Relaxed structures: RhCo4

The amount of Zn in RhCo4 was varied, by putting it in place of one Co atom (site 4 of 5) in cells of 30 and 10 atoms. In each cell the atoms and the lattice relaxed.

Zn substituting for Co (site 4 of 5) in RhCo4 (P-6m2), 4.17% Zn, spin-polarized, relaxed in r2SCAN:
{"group": "P31m", "cell": {"a": 4.442, "c": 20.349}, "sites": [["Co", "1a", 0, 0, 0.2094], ["Co", "1a", 0, 0, 0.5965], ["Co", "1a", 0, 0, 0.7903], ["Co", "1a", 0, 0, 0.9996], ["Co", "2b", "1/3", "2/3", 0.2093], ["Co", "2b", "1/3", "2/3", 0.4031], ["Co", "2b", "1/3", "2/3", 0.5962], ["Co", "2b", "1/3", "2/3", 0.7904], ["Co", "2b", "1/3", "2/3", 0.9999], ["Co", "3c", 0, 0.6612, 0.3035], ["Co", "3c", 0, 0.6616, 0.5021], ["Co", "3c", 0, 0.6668, 0.6961], ["Rh", "3c", 0, 0.6666, 0.8961], ["Rh", "3c", 0, 0.6668, 0.1035], ["Zn", "1a", 0, 0, 0.4027]]}

Zn substituting for Co (site 4 of 5) in RhCo4 (P-6m2), 4.17% Zn, spin-polarized, relaxed in PBEsol:
{"group": "P31m", "cell": {"a": 4.402, "c": 20.197}, "sites": [["Co", "1a", 0, 0, 0.209], ["Co", "1a", 0, 0, 0.5978], ["Co", "1a", 0, 0, 0.7904], ["Co", "1a", 0, 0, 0.9996], ["Co", "2b", "1/3", "2/3", 0.2092], ["Co", "2b", "1/3", "2/3", 0.4034], ["Co", "2b", "1/3", "2/3", 0.5974], ["Co", "2b", "1/3", "2/3", 0.7902], ["Co", "2b", "1/3", "2/3", 0.9996], ["Co", "3c", 0, 0.6622, 0.3038], ["Co", "3c", 0, 0.663, 0.5024], ["Co", "3c", 0, 0.6669, 0.6949], ["Rh", "3c", 0, 0.6666, 0.8953], ["Rh", "3c", 0, 0.6668, 0.1039], ["Zn", "1a", 0, 0, 0.403]]}

Zn substituting for Co (site 4 of 5) in RhCo4 (P-6m2), 12.5% Zn, spin-polarized, relaxed in r2SCAN:
10
Lattice="2.5752 0 0 -1.2876 2.2302 0 0 0 20.5196" pbc="T T T"
Rh 0 0 2.078
Co 0 1.487 4.236
Co 0 0 6.14
Zn 0 1.487 8.262
Co 0 0 10.384
Co 0 1.487 12.285
Co 0 0 14.334
Co 0 1.487 16.245
Rh 0 0 18.397
Co 0 1.487 20.497

Zn substituting for Co (site 4 of 5) in RhCo4 (P-6m2), 12.5% Zn, spin-polarized, relaxed in PBEsol:
10
Lattice="2.5551 0 0 -1.2776 2.2128 0 0 0 20.266" pbc="T T T"
Rh 0 0 2.081
Co 0 1.475 4.201
Co 0 0 6.087
Zn 0 1.475 8.17
Co 0 0 10.251
Co 0 1.475 12.145
Co 0 0 14.11
Co 0 1.475 16.03
Rh 0 0 18.144
Co 0 1.475 20.245
